Relaxed structures: LaAgSb2

In LaAgSb2, every Ag atom was replaced by Cu or Au. Each began in the structure of LaAgSb2, and the atoms and the lattice relaxed within its symmetry.

LaAgSb2 (P4/nmm), relaxed in PBE (GPAW):
{"group": "P4/nmm", "origin": 2, "cell": {"a": 4.439, "c": 10.898}, "sites": [["Ag", "2a", 0.25, 0.75, 0], ["La", "2c", 0.25, 0.25, 0.2602], ["Sb", "2b", 0.25, 0.75, 0.5], ["Sb", "2c", 0.25, 0.25, 0.8292]]}

LaCuSb2 (P4/nmm), relaxed in PBEsol (VASP):
{"group": "P4/nmm", "origin": 2, "cell": {"a": 4.346, "c": 10.17}, "sites": [["Cu", "2a", 0.25, 0.75, 0], ["La", "2c", 0.25, 0.25, 0.2469], ["Sb", "2b", 0.25, 0.75, 0.5], ["Sb", "2c", 0.25, 0.25, 0.8518]]}

LaAuSb2 (P4/nmm), relaxed in PBEsol (VASP):
{"group": "P4/nmm", "origin": 2, "cell": {"a": 4.421, "c": 10.34}, "sites": [["Au", "2a", 0.25, 0.75, 0], ["La", "2c", 0.25, 0.25, 0.2518], ["Sb", "2b", 0.25, 0.75, 0.5], ["Sb", "2c", 0.25, 0.25, 0.8274]]}

LaAuSb2 (P4/nmm), relaxed in PBE (GPAW):
{"group": "P4/nmm", "origin": 2, "cell": {"a": 4.492, "c": 10.542}, "sites": [["Au", "2a", 0.25, 0.75, 0], ["La", "2c", 0.25, 0.25, 0.253], ["Sb", "2b", 0.25, 0.75, 0.5], ["Sb", "2c", 0.25, 0.25, 0.8276]]}

LaCuSb2 (P4/nmm), held on the lattice of LaAgSb2, relaxed in PBEsol (VASP):
{"group": "P4/nmm", "origin": 2, "cell": {"a": 4.378, "c": 10.647}, "sites": [["Cu", "2a", 0.25, 0.75, 0], ["La", "2c", 0.25, 0.25, 0.249], ["Sb", "2b", 0.25, 0.75, 0.5], ["Sb", "2c", 0.25, 0.25, 0.8558]]}

LaCuSb2 (P4/nmm), held on the lattice of LaAgSb2, relaxed in PBE (GPAW):
{"group": "P4/nmm", "origin": 2, "cell": {"a": 4.439, "c": 10.901}, "sites": [["Cu", "2a", 0.25, 0.75, 0], ["La", "2c", 0.25, 0.25, 0.2507], ["Sb", "2b", 0.25, 0.75, 0.5], ["Sb", "2c", 0.25, 0.25, 0.8558]]}
